Relaxed structures: LiLa2NbO6

Biaxial strain was applied to LiLa2NbO6 in the (001) plane. Positive strain is tensile. The atoms and the rest of the lattice relaxed, so that the only stress is the imposed one.

LiLa2NbO6 (P21/c), -2.4% biaxial strain in the (001) plane, relaxed in HSE06 (VASP):
{"group": "P2_1/c", "cell": {"a": 5.465, "b": 5.652, "c": 9.77, "beta": 123.69}, "sites": [["La", "4e", 0.2331, 0.5479, 0.2484], ["Li", "2a", 0, 0, 0], ["Nb", "2d", 0.5, 0, 0.5], ["O", "4e", 0.1662, 0.6965, 0.9533], ["O", "4e", 0.2522, 0.2161, 0.9465], ["O", "4e", 0.3586, 0.5299, 0.7652]]}

LiLa2NbO6 (P21/c), -2.4% biaxial strain in the (001) plane, relaxed in PBEsol (Quantum ESPRESSO):
{"group": "P2_1/c", "cell": {"a": 5.445, "b": 5.622, "c": 9.712, "beta": 123.8}, "sites": [["La", "4e", 0.2343, 0.5478, 0.2486], ["Li", "2a", 0, 0, 0], ["Nb", "2d", 0.5, 0, 0.5], ["O", "4e", 0.1636, 0.6973, 0.9542], ["O", "4e", 0.2535, 0.2124, 0.9491], ["O", "4e", 0.3519, 0.5269, 0.7618]]}

LiLa2NbO6 (P21/c), -2.4% biaxial strain in the (001) plane, relaxed in r2SCAN (VASP):
{"group": "P2_1/c", "cell": {"a": 5.48, "b": 5.628, "c": 9.782, "beta": 123.8}, "sites": [["La", "4e", 0.2353, 0.5443, 0.2487], ["Li", "2a", 0, 0, 0], ["Nb", "2d", 0.5, 0, 0.5], ["O", "4e", 0.1661, 0.6983, 0.9547], ["O", "4e", 0.2536, 0.2135, 0.95], ["O", "4e", 0.3517, 0.5256, 0.7627]]}

LiLa2NbO6 (P21/c), -1.2% biaxial strain in the (001) plane, relaxed in HSE06 (VASP):
{"group": "P2_1/c", "cell": {"a": 5.533, "b": 5.722, "c": 9.72, "beta": 124.34}, "sites": [["La", "4e", 0.2347, 0.5509, 0.2483], ["Li", "2a", 0, 0, 0], ["Nb", "2d", 0.5, 0, 0.5], ["O", "4e", 0.1668, 0.6923, 0.9531], ["O", "4e", 0.256, 0.2168, 0.946], ["O", "4e", 0.3586, 0.5322, 0.7632]]}

LiLa2NbO6 (P21/c), -1.2% biaxial strain in the (001) plane, relaxed in PBEsol (Quantum ESPRESSO):
{"group": "P2_1/c", "cell": {"a": 5.512, "b": 5.691, "c": 9.668, "beta": 124.42}, "sites": [["La", "4e", 0.2354, 0.551, 0.2482], ["Li", "2a", 0, 0, 0], ["Nb", "2d", 0.5, 0, 0.5], ["O", "4e", 0.1645, 0.6939, 0.9537], ["O", "4e", 0.2559, 0.2137, 0.9479], ["O", "4e", 0.3531, 0.5297, 0.7601]]}

LiLa2NbO6 (P21/c), -1.2% biaxial strain in the (001) plane, relaxed in r2SCAN (VASP):
{"group": "P2_1/c", "cell": {"a": 5.548, "b": 5.698, "c": 9.737, "beta": 124.44}, "sites": [["La", "4e", 0.2366, 0.5474, 0.2484], ["Li", "2a", 0, 0, 0], ["Nb", "2d", 0.5, 0, 0.5], ["O", "4e", 0.167, 0.6948, 0.9543], ["O", "4e", 0.2562, 0.2146, 0.949], ["O", "4e", 0.3526, 0.5283, 0.761]]}

LiLa2NbO6 (P21/c), +1.2% biaxial strain in the (001) plane, relaxed in HSE06 (VASP):
{"group": "P2_1/c", "cell": {"a": 5.667, "b": 5.861, "c": 9.64, "beta": 125.64}, "sites": [["La", "4e", 0.2392, 0.5574, 0.2479], ["Li", "2a", 0, 0, 0], ["Nb", "2d", 0.5, 0, 0.5], ["O", "4e", 0.1668, 0.6808, 0.9534], ["O", "4e", 0.2681, 0.2162, 0.9462], ["O", "4e", 0.356, 0.5361, 0.7588]]}

LiLa2NbO6 (P21/c), +1.2% biaxial strain in the (001) plane, relaxed in PBEsol (Quantum ESPRESSO):
{"group": "P2_1/c", "cell": {"a": 5.646, "b": 5.829, "c": 9.601, "beta": 125.66}, "sites": [["La", "4e", 0.2388, 0.5572, 0.2479], ["Li", "2a", 0, 0, 0], ["Nb", "2d", 0.5, 0, 0.5], ["O", "4e", 0.1651, 0.6842, 0.9532], ["O", "4e", 0.2647, 0.2146, 0.9466], ["O", "4e", 0.3536, 0.5345, 0.7566]]}

LiLa2NbO6 (P21/c), +1.2% biaxial strain in the (001) plane, relaxed in r2SCAN (VASP):
{"group": "P2_1/c", "cell": {"a": 5.682, "b": 5.836, "c": 9.673, "beta": 125.68}, "sites": [["La", "4e", 0.2398, 0.554, 0.248], ["Li", "2a", 0, 0, 0], ["Nb", "2d", 0.5, 0, 0.5], ["O", "4e", 0.1674, 0.6851, 0.9538], ["O", "4e", 0.2652, 0.2152, 0.9478], ["O", "4e", 0.3526, 0.5332, 0.7575]]}

LiLa2NbO6 (P21/c), +2.4% biaxial strain in the (001) plane, relaxed in HSE06 (VASP):
{"group": "P2_1/c", "cell": {"a": 5.734, "b": 5.93, "c": 9.616, "beta": 126.29}, "sites": [["La", "4e", 0.2426, 0.5601, 0.2479], ["Li", "2a", 0, 0, 0], ["Nb", "2d", 0.5, 0, 0.5], ["O", "4e", 0.1664, 0.6739, 0.9537], ["O", "4e", 0.2761, 0.2153, 0.9469], ["O", "4e", 0.3535, 0.5377, 0.7564]]}

LiLa2NbO6 (P21/c), +2.4% biaxial strain in the (001) plane, relaxed in PBEsol (Quantum ESPRESSO):
{"group": "P2_1/c", "cell": {"a": 5.713, "b": 5.898, "c": 9.578, "beta": 126.28}, "sites": [["La", "4e", 0.2414, 0.56, 0.2478], ["Li", "2a", 0, 0, 0], ["Nb", "2d", 0.5, 0, 0.5], ["O", "4e", 0.165, 0.6781, 0.9532], ["O", "4e", 0.2711, 0.2142, 0.9466], ["O", "4e", 0.3527, 0.5366, 0.7547]]}

LiLa2NbO6 (P21/c), +2.4% biaxial strain in the (001) plane, relaxed in r2SCAN (VASP):
{"group": "P2_1/c", "cell": {"a": 5.75, "b": 5.905, "c": 9.65, "beta": 126.29}, "sites": [["La", "4e", 0.2423, 0.5569, 0.248], ["Li", "2a", 0, 0, 0], ["Nb", "2d", 0.5, 0, 0.5], ["O", "4e", 0.1672, 0.6791, 0.9538], ["O", "4e", 0.2716, 0.2148, 0.9478], ["O", "4e", 0.3515, 0.5354, 0.7556]]}

LiLa2NbO6 (P21/c), +2.4% biaxial strain in the (001) plane, other dimensions held, relaxed in HSE06 (VASP):
{"group": "P2_1/c", "cell": {"a": 5.734, "b": 5.93, "c": 9.753, "beta": 125.62}, "sites": [["La", "4e", 0.2388, 0.5591, 0.2473], ["Li", "2a", 0, 0, 0], ["Nb", "2d", 0.5, 0, 0.5], ["O", "4e", 0.1662, 0.6754, 0.9523], ["O", "4e", 0.2714, 0.2169, 0.9431], ["O", "4e", 0.3628, 0.5407, 0.7615]]}

LiLa2NbO6 (P21/c), +2.4% biaxial strain in the (001) plane, other dimensions held, relaxed in PBEsol (Quantum ESPRESSO):
{"group": "P2_1/c", "cell": {"a": 5.713, "b": 5.898, "c": 9.708, "beta": 125.68}, "sites": [["La", "4e", 0.2382, 0.5592, 0.2472], ["Li", "2a", 0, 0, 0], ["Nb", "2d", 0.5, 0, 0.5], ["O", "4e", 0.1646, 0.679, 0.9521], ["O", "4e", 0.2676, 0.2153, 0.9434], ["O", "4e", 0.3605, 0.5392, 0.7592]]}

LiLa2NbO6 (P21/c), +2.4% biaxial strain in the (001) plane, other dimensions held, relaxed in r2SCAN (VASP):
{"group": "P2_1/c", "cell": {"a": 5.75, "b": 5.905, "c": 9.78, "beta": 125.69}, "sites": [["La", "4e", 0.2393, 0.5562, 0.2474], ["Li", "2a", 0, 0, 0], ["Nb", "2d", 0.5, 0, 0.5], ["O", "4e", 0.1666, 0.6798, 0.9527], ["O", "4e", 0.2685, 0.2157, 0.9448], ["O", "4e", 0.3591, 0.5378, 0.76]]}
